Relaxed structures: LiYS2

In LiYS2, every S atom was replaced by Se or Te. Each began in the structure of LiYS2, and the atoms and the lattice relaxed within its symmetry.

LiYS2 (P4/mmm), relaxed in r2SCAN (VASP):
{"group": "P4/mmm", "cell": {"a": 3.91, "c": 5.298}, "sites": [["Li", "1a", 0, 0, 0], ["S", "1b", 0, 0, 0.5], ["S", "1c", 0.5, 0.5, 0], ["Y", "1d", 0.5, 0.5, 0.5]]}

LiYS2 (P4/mmm), relaxed in TPSS (VASP):
{"group": "P4/mmm", "cell": {"a": 3.896, "c": 5.3}, "sites": [["Li", "1a", 0, 0, 0], ["S", "1b", 0, 0, 0.5], ["S", "1c", 0.5, 0.5, 0], ["Y", "1d", 0.5, 0.5, 0.5]]}

LiYS2 (P4/mmm), relaxed in vdW-DF-cx (SIESTA):
{"group": "P4/mmm", "cell": {"a": 3.878, "c": 5.281}, "sites": [["Li", "1a", 0, 0, 0], ["S", "1b", 0, 0, 0.5], ["S", "1c", 0.5, 0.5, 0], ["Y", "1d", 0.5, 0.5, 0.5]]}

LiYSe2 (P4/mmm), relaxed in r2SCAN (VASP):
{"group": "P4/mmm", "cell": {"a": 4.078, "c": 5.542}, "sites": [["Li", "1a", 0, 0, 0], ["Se", "1b", 0, 0, 0.5], ["Se", "1c", 0.5, 0.5, 0], ["Y", "1d", 0.5, 0.5, 0.5]]}

LiYSe2 (P4/mmm), relaxed in TPSS (VASP):
{"group": "P4/mmm", "cell": {"a": 4.062, "c": 5.546}, "sites": [["Li", "1a", 0, 0, 0], ["Se", "1b", 0, 0, 0.5], ["Se", "1c", 0.5, 0.5, 0], ["Y", "1d", 0.5, 0.5, 0.5]]}

LiYSe2 (P4/mmm), relaxed in vdW-DF-cx (SIESTA):
{"group": "P4/mmm", "cell": {"a": 4.042, "c": 5.521}, "sites": [["Li", "1a", 0, 0, 0], ["Se", "1b", 0, 0, 0.5], ["Se", "1c", 0.5, 0.5, 0], ["Y", "1d", 0.5, 0.5, 0.5]]}

LiYTe2 (P4/mmm), relaxed in TPSS (VASP):
{"group": "P4/mmm", "cell": {"a": 4.349, "c": 5.999}, "sites": [["Li", "1a", 0, 0, 0], ["Te", "1b", 0, 0, 0.5], ["Te", "1c", 0.5, 0.5, 0], ["Y", "1d", 0.5, 0.5, 0.5]]}

LiYTe2 (P4/mmm), relaxed in vdW-DF-cx (SIESTA):
{"group": "P4/mmm", "cell": {"a": 4.321, "c": 5.965}, "sites": [["Li", "1a", 0, 0, 0], ["Te", "1b", 0, 0, 0.5], ["Te", "1c", 0.5, 0.5, 0], ["Y", "1d", 0.5, 0.5, 0.5]]}

LiYSe2 (P4/mmm), held on the lattice of LiYS2, relaxed in r2SCAN (VASP):
{"group": "P4/mmm", "cell": {"a": 3.91, "c": 5.298}, "sites": [["Li", "1a", 0, 0, 0], ["Se", "1b", 0, 0, 0.5], ["Se", "1c", 0.5, 0.5, 0], ["Y", "1d", 0.5, 0.5, 0.5]]}

LiYSe2 (P4/mmm), held on the lattice of LiYS2, relaxed in TPSS (VASP):
{"group": "P4/mmm", "cell": {"a": 3.896, "c": 5.3}, "sites": [["Li", "1a", 0, 0, 0], ["Se", "1b", 0, 0, 0.5], ["Se", "1c", 0.5, 0.5, 0], ["Y", "1d", 0.5, 0.5, 0.5]]}

LiYSe2 (P4/mmm), held on the lattice of LiYS2, relaxed in vdW-DF-cx (SIESTA):
{"group": "P4/mmm", "cell": {"a": 3.877, "c": 5.282}, "sites": [["Li", "1a", 0, 0, 0], ["Se", "1b", 0, 0, 0.5], ["Se", "1c", 0.5, 0.5, 0], ["Y", "1d", 0.5, 0.5, 0.5]]}
